Relaxed structures: WMnPd14

One point defect at a time was put into WMnPd14: Pd vacancy (site 3 of 5); Pd vacancy (site 4 of 5); W-on-Pd antisite (site 4 of 5). The perfect cell has 32 atoms. Its lattice was held, and the atoms relaxed.

WMnPd14 (P4/mmm), spin-polarized, relaxed in r2SCAN:
{"group": "P4/mmm", "cell": {"a": 5.538, "c": 7.764}, "sites": [["Mn", "1c", 0.5, 0.5, 0], ["Pd", "1b", 0, 0, 0.5], ["Pd", "1d", 0.5, 0.5, 0.5], ["Pd", "2e", 0, 0.5, 0.5], ["Pd", "2f", 0, 0.5, 0], ["Pd", "8r", 0.2476, 0.2476, 0.2415], ["W", "1a", 0, 0, 0]]}

WMnPd14 (P4/mmm), spin-polarized, relaxed in PBEsol:
{"group": "P4/mmm", "cell": {"a": 5.482, "c": 7.715}, "sites": [["Mn", "1c", 0.5, 0.5, 0], ["Pd", "1b", 0, 0, 0.5], ["Pd", "1d", 0.5, 0.5, 0.5], ["Pd", "2e", 0, 0.5, 0.5], ["Pd", "2f", 0, 0.5, 0], ["Pd", "8r", 0.2487, 0.2487, 0.2422], ["W", "1a", 0, 0, 0]]}

WMnPd14 (P4/mmm), spin-polarized, relaxed in r2SCAN+rVV10:
{"group": "P4/mmm", "cell": {"a": 5.511, "c": 7.733}, "sites": [["Mn", "1c", 0.5, 0.5, 0], ["Pd", "1b", 0, 0, 0.5], ["Pd", "1d", 0.5, 0.5, 0.5], ["Pd", "2e", 0, 0.5, 0.5], ["Pd", "2f", 0, 0.5, 0], ["Pd", "8r", 0.2479, 0.2479, 0.242], ["W", "1a", 0, 0, 0]]}

A neutral Pd vacancy (site 3 of 5) in WMnPd14 (P4/mmm), 32-atom cell, spin-polarized, relaxed in r2SCAN:
{"group": "Fmmm", "cell": {"a": 11.076, "b": 11.076, "c": 15.528}, "sites": [["Mn", "8c", 0, 0.25, 0.25], ["Pd", "4b", 0, 0, 0.5], ["Pd", "8e", 0.25, 0.25, 0], ["Pd", "8f", 0.25, 0.25, 0.25], ["Pd", "8g", 0.2456, 0, 0], ["Pd", "8h", 0, 0.2484, 0], ["Pd", "8i", 0, 0, 0.2493], ["Pd", "32p", 0.1253, 0.1235, 0.1281], ["Pd", "32p", 0.1268, 0.1234, 0.3713], ["W", "8d", 0.25, 0, 0.25]]}

A neutral Pd vacancy (site 3 of 5) in WMnPd14 (P4/mmm), 32-atom cell, spin-polarized, relaxed in PBEsol:
{"group": "Fmmm", "cell": {"a": 10.964, "b": 10.964, "c": 15.431}, "sites": [["Mn", "8c", 0, 0.25, 0.25], ["Pd", "4b", 0, 0, 0.5], ["Pd", "8e", 0.25, 0.25, 0], ["Pd", "8f", 0.25, 0.25, 0.25], ["Pd", "8g", 0.2452, 0, 0], ["Pd", "8h", 0, 0.2474, 0], ["Pd", "8i", 0, 0, 0.2495], ["Pd", "32p", 0.1248, 0.124, 0.1279], ["Pd", "32p", 0.1262, 0.1241, 0.3718], ["W", "8d", 0.25, 0, 0.25]]}

A neutral Pd vacancy (site 3 of 5) in WMnPd14 (P4/mmm), 32-atom cell, spin-polarized, relaxed in r2SCAN+rVV10:
{"group": "Fmmm", "cell": {"a": 11.022, "b": 11.022, "c": 15.466}, "sites": [["Mn", "8c", 0, 0.25, 0.25], ["Pd", "4b", 0, 0, 0.5], ["Pd", "8e", 0.25, 0.25, 0], ["Pd", "8f", 0.25, 0.25, 0.25], ["Pd", "8g", 0.2451, 0, 0], ["Pd", "8h", 0, 0.2479, 0], ["Pd", "8i", 0, 0, 0.2494], ["Pd", "32p", 0.125, 0.1235, 0.1278], ["Pd", "32p", 0.1267, 0.1236, 0.3716], ["W", "8d", 0.25, 0, 0.25]]}

A neutral Pd vacancy (site 4 of 5) in WMnPd14 (P4/mmm), 32-atom cell, spin-polarized, relaxed in r2SCAN:
{"group": "Fmmm", "cell": {"a": 11.076, "b": 11.076, "c": 15.528}, "sites": [["Mn", "8h", 0, 0.2487, 0], ["Pd", "4b", 0, 0, 0.5], ["Pd", "8c", 0, 0.25, 0.25], ["Pd", "8d", 0.25, 0, 0.25], ["Pd", "8e", 0.25, 0.25, 0], ["Pd", "8f", 0.25, 0.25, 0.25], ["Pd", "8i", 0, 0, 0.2484], ["Pd", "32p", 0.1232, 0.1204, 0.1159], ["Pd", "32p", 0.127, 0.1246, 0.3788], ["W", "8g", 0.249, 0, 0.5]]}

A neutral Pd vacancy (site 4 of 5) in WMnPd14 (P4/mmm), 32-atom cell, spin-polarized, relaxed in PBEsol:
{"group": "Fmmm", "cell": {"a": 10.964, "b": 10.964, "c": 15.431}, "sites": [["Mn", "8h", 0, 0.2481, 0], ["Pd", "4b", 0, 0, 0.5], ["Pd", "8c", 0, 0.25, 0.25], ["Pd", "8d", 0.25, 0, 0.25], ["Pd", "8e", 0.25, 0.25, 0], ["Pd", "8f", 0.25, 0.25, 0.25], ["Pd", "8i", 0, 0, 0.2487], ["Pd", "32p", 0.1226, 0.1211, 0.1166], ["Pd", "32p", 0.1264, 0.1251, 0.3786], ["W", "8g", 0.2499, 0, 0]]}

A neutral Pd vacancy (site 4 of 5) in WMnPd14 (P4/mmm), 32-atom cell, spin-polarized, relaxed in r2SCAN+rVV10:
{"group": "Fmmm", "cell": {"a": 11.022, "b": 11.022, "c": 15.466}, "sites": [["Mn", "8h", 0, 0.2484, 0], ["Pd", "4b", 0, 0, 0.5], ["Pd", "8c", 0, 0.25, 0.25], ["Pd", "8d", 0.25, 0, 0.25], ["Pd", "8e", 0.25, 0.25, 0], ["Pd", "8f", 0.25, 0.25, 0.25], ["Pd", "8i", 0, 0, 0.2487], ["Pd", "32p", 0.123, 0.1206, 0.1163], ["Pd", "32p", 0.1268, 0.1247, 0.3786], ["W", "8g", 0.2496, 0, 0.5]]}

A neutral W-on-Pd antisite (site 4 of 5) in WMnPd14 (P4/mmm), 32-atom cell, spin-polarized, relaxed in r2SCAN:
{"group": "Fmmm", "cell": {"a": 11.076, "b": 11.076, "c": 15.528}, "sites": [["Mn", "8h", 0, 0.2446, 0.5], ["Pd", "4b", 0, 0, 0.5], ["Pd", "8c", 0, 0.25, 0.25], ["Pd", "8d", 0.25, 0, 0.25], ["Pd", "8e", 0.25, 0.25, 0], ["Pd", "8f", 0.25, 0.25, 0.25], ["Pd", "8i", 0, 0, 0.2494], ["Pd", "32p", 0.1233, 0.1235, 0.119], ["Pd", "32p", 0.127, 0.1239, 0.3783], ["W", "4a", 0, 0, 0], ["W", "8g", 0.2465, 0, 0.5]]}

A neutral W-on-Pd antisite (site 4 of 5) in WMnPd14 (P4/mmm), 32-atom cell, spin-polarized, relaxed in PBEsol:
{"group": "Fmmm", "cell": {"a": 10.964, "b": 10.964, "c": 15.431}, "sites": [["Mn", "8h", 0, 0.2477, 0.5], ["Pd", "4b", 0, 0, 0.5], ["Pd", "8c", 0, 0.25, 0.25], ["Pd", "8d", 0.25, 0, 0.25], ["Pd", "8e", 0.25, 0.25, 0], ["Pd", "8f", 0.25, 0.25, 0.25], ["Pd", "8i", 0, 0, 0.2497], ["Pd", "32p", 0.1235, 0.1239, 0.1196], ["Pd", "32p", 0.1261, 0.1245, 0.3782], ["W", "4a", 0, 0, 0], ["W", "8g", 0.2467, 0, 0.5]]}

A neutral W-on-Pd antisite (site 4 of 5) in WMnPd14 (P4/mmm), 32-atom cell, spin-polarized, relaxed in r2SCAN+rVV10:
{"group": "Fmmm", "cell": {"a": 11.022, "b": 11.022, "c": 15.466}, "sites": [["Mn", "8h", 0, 0.2449, 0.5], ["Pd", "4b", 0, 0, 0.5], ["Pd", "8c", 0, 0.25, 0.25], ["Pd", "8d", 0.25, 0, 0.25], ["Pd", "8e", 0.25, 0.25, 0], ["Pd", "8f", 0.25, 0.25, 0.25], ["Pd", "8i", 0, 0, 0.2495], ["Pd", "32p", 0.1234, 0.1237, 0.1193], ["Pd", "32p", 0.1267, 0.124, 0.3781], ["W", "4a", 0, 0, 0], ["W", "8g", 0.2465, 0, 0.5]]}
